Relaxed structures: Sr

The outermost plane of Sr on both faces of a (10-10) film of Sr was replaced by Mg, Ba or Pb. The film has 6 atoms in its cell. They relaxed, at the in-plane lattice that an earlier step gave it.

A (10-10) film of Sr, about 11 Å thick, relaxed in PBEsol (GPAW):
6
Lattice="4.1749 0 0 0 6.9234 0 0 0 21.4365" pbc="T T F"
Sr 2.087 5.193 6.518
Sr 0 1.731 7.759
Sr 0 5.193 10.058
Sr 2.087 1.731 11.379
Sr 2.087 5.193 13.678
Sr 0 1.731 14.919

A (10-10) film of Sr, about 11 Å thick, with Mg for the outermost Sr, relaxed in PBEsol (GPAW):
6
Lattice="4.1749 0 0 0 6.9234 0 0 0 21.3983" pbc="T T F"
Mg 2.087 5.193 7.338
Sr 0 1.731 7.645
Sr 0 5.193 10.127
Sr 2.087 1.731 11.272
Sr 2.087 5.193 13.754
Mg 0 1.731 14.06

A (10-10) film of Sr, about 11 Å thick, with Mg for the outermost Sr, relaxed in WC (SIESTA):
6
Lattice="4.1749 0 0 0 6.9234 0 0 0 21.3983" pbc="T T F"
Mg 2.087 5.193 7.607
Sr 0 1.731 7.691
Sr 0 5.193 10.348
Sr 2.087 1.731 11.05
Sr 2.087 5.193 13.707
Mg 0 1.731 13.791

A (10-10) film of Sr, about 11 Å thick, with Ba for the outermost Sr, relaxed in PBEsol (GPAW):
6
Lattice="4.1749 0 0 0 6.9234 0 0 0 21.3983" pbc="T T F"
Ba 2.087 5.193 6.291
Sr 0 1.731 7.763
Sr 0 5.193 9.993
Sr 2.087 1.731 11.405
Sr 2.087 5.193 13.635
Ba 0 1.731 15.107

A (10-10) film of Sr, about 11 Å thick, with Pb for the outermost Sr, relaxed in PBEsol (GPAW):
6
Lattice="4.1749 0 0 0 6.9234 0 0 0 21.3983" pbc="T T F"
Sr 0 1.731 7.546
Pb 2.087 5.193 7.599
Sr 0 5.193 10.182
Sr 2.087 1.731 11.216
Pb 0 1.731 13.799
Sr 2.087 5.193 13.853

A (10-10) film of Sr, about 11 Å thick, with Pb for the outermost Sr, relaxed in WC (SIESTA):
6
Lattice="4.1749 0 0 0 6.9234 0 0 0 21.3983" pbc="T T F"
Sr 0 1.731 7.598
Pb 2.087 5.193 7.732
Sr 0 5.193 10.312
Sr 2.087 1.731 11.087
Pb 0 1.731 13.666
Sr 2.087 5.193 13.801
